Relaxed structures: TaNbRu2Co4

In TaNbRu2Co4, every Co atom was replaced by Ni, Cu or Ir. Each began in the structure of TaNbRu2Co4, and the atoms and the lattice relaxed within its symmetry.

TaNbRu2Co4 (Pmm2), relaxed in PBEsol (VASP):
{"group": "Pmm2", "cell": {"a": 3.682, "b": 3.695, "c": 7.355}, "sites": [["Co", "1b", 0, 0.5, 0.7559], ["Co", "1c", 0.5, 0, 0.2426], ["Co", "1c", 0.5, 0, 0.7565], ["Co", "1d", 0.5, 0.5, 0.9943], ["Nb", "1a", 0, 0, 0.5051], ["Ru", "1b", 0, 0.5, 0.2433], ["Ru", "1d", 0.5, 0.5, 0.5088], ["Ta", "1a", 0, 0, 0.9935]]}

TaNbRu2Ni4 (Pmm2), relaxed in PBEsol (VASP):
{"group": "Pmm2", "cell": {"a": 3.654, "b": 3.743, "c": 7.442}, "sites": [["Nb", "1a", 0, 0, 0.5007], ["Ni", "1b", 0, 0.5, 0.2428], ["Ni", "1b", 0, 0.5, 0.7572], ["Ni", "1c", 0.5, 0, 0.2427], ["Ni", "1d", 0.5, 0.5, 0.0065], ["Ru", "1c", 0.5, 0, 0.7581], ["Ru", "1d", 0.5, 0.5, 0.4907], ["Ta", "1a", 0, 0, 0.0014]]}

TaNbRu2Cu4 (Pmm2), relaxed in PBEsol (VASP):
{"group": "Pmm2", "cell": {"a": 3.633, "b": 3.877, "c": 7.627}, "sites": [["Cu", "1b", 0, 0.5, 0.2401], ["Cu", "1b", 0, 0.5, 0.753], ["Cu", "1c", 0.5, 0, 0.2454], ["Cu", "1d", 0.5, 0.5, 0.0113], ["Nb", "1a", 0, 0, 0.5017], ["Ru", "1c", 0.5, 0, 0.7611], ["Ru", "1d", 0.5, 0.5, 0.4954], ["Ta", "1a", 0, 0, 0.9919]]}

TaNbRu2Ir4 (Pmm2), relaxed in r2SCAN (VASP):
{"group": "Pmm2", "cell": {"a": 3.894, "b": 3.897, "c": 7.783}, "sites": [["Ir", "1b", 0, 0.5, 0.2503], ["Ir", "1b", 0, 0.5, 0.7499], ["Ir", "1c", 0.5, 0, 0.2506], ["Ir", "1d", 0.5, 0.5, 0.9995], ["Nb", "1a", 0, 0, 0.5025], ["Ru", "1c", 0.5, 0, 0.7494], ["Ru", "1d", 0.5, 0.5, 0.5], ["Ta", "1a", 0, 0, 0.9979]]}

TaNbRu2Ir4 (Pmm2), relaxed in PBEsol (VASP):
{"group": "Pmm2", "cell": {"a": 3.872, "b": 3.878, "c": 7.737}, "sites": [["Ir", "1b", 0, 0.5, 0.2507], ["Ir", "1b", 0, 0.5, 0.7494], ["Ir", "1c", 0.5, 0, 0.2509], ["Ir", "1d", 0.5, 0.5, 0.9994], ["Nb", "1a", 0, 0, 0.5024], ["Ru", "1c", 0.5, 0, 0.7491], ["Ru", "1d", 0.5, 0.5, 0.5002], ["Ta", "1a", 0, 0, 0.9978]]}

TaNbRu2Ir4 (Pmm2), held on the lattice of TaNbRu2Co4, relaxed in r2SCAN (VASP):
{"group": "Pmm2", "cell": {"a": 3.705, "b": 3.706, "c": 7.403}, "sites": [["Ir", "1b", 0, 0.5, 0.2512], ["Ir", "1b", 0, 0.5, 0.7489], ["Ir", "1c", 0.5, 0, 0.2514], ["Ir", "1d", 0.5, 0.5, 0.9992], ["Nb", "1a", 0, 0, 0.5029], ["Ru", "1c", 0.5, 0, 0.7484], ["Ru", "1d", 0.5, 0.5, 0.5006], ["Ta", "1a", 0, 0, 0.9973]]}

TaNbRu2Ir4 (Pmm2), held on the lattice of TaNbRu2Co4, relaxed in PBEsol (VASP):
{"group": "Pmm2", "cell": {"a": 3.682, "b": 3.695, "c": 7.355}, "sites": [["Ir", "1b", 0, 0.5, 0.7483], ["Ir", "1c", 0.5, 0, 0.2514], ["Ir", "1c", 0.5, 0, 0.7486], ["Ir", "1d", 0.5, 0.5, 0.0009], ["Nb", "1a", 0, 0, 0.4972], ["Ru", "1b", 0, 0.5, 0.2518], ["Ru", "1d", 0.5, 0.5, 0.4992], ["Ta", "1a", 0, 0, 0.0027]]}
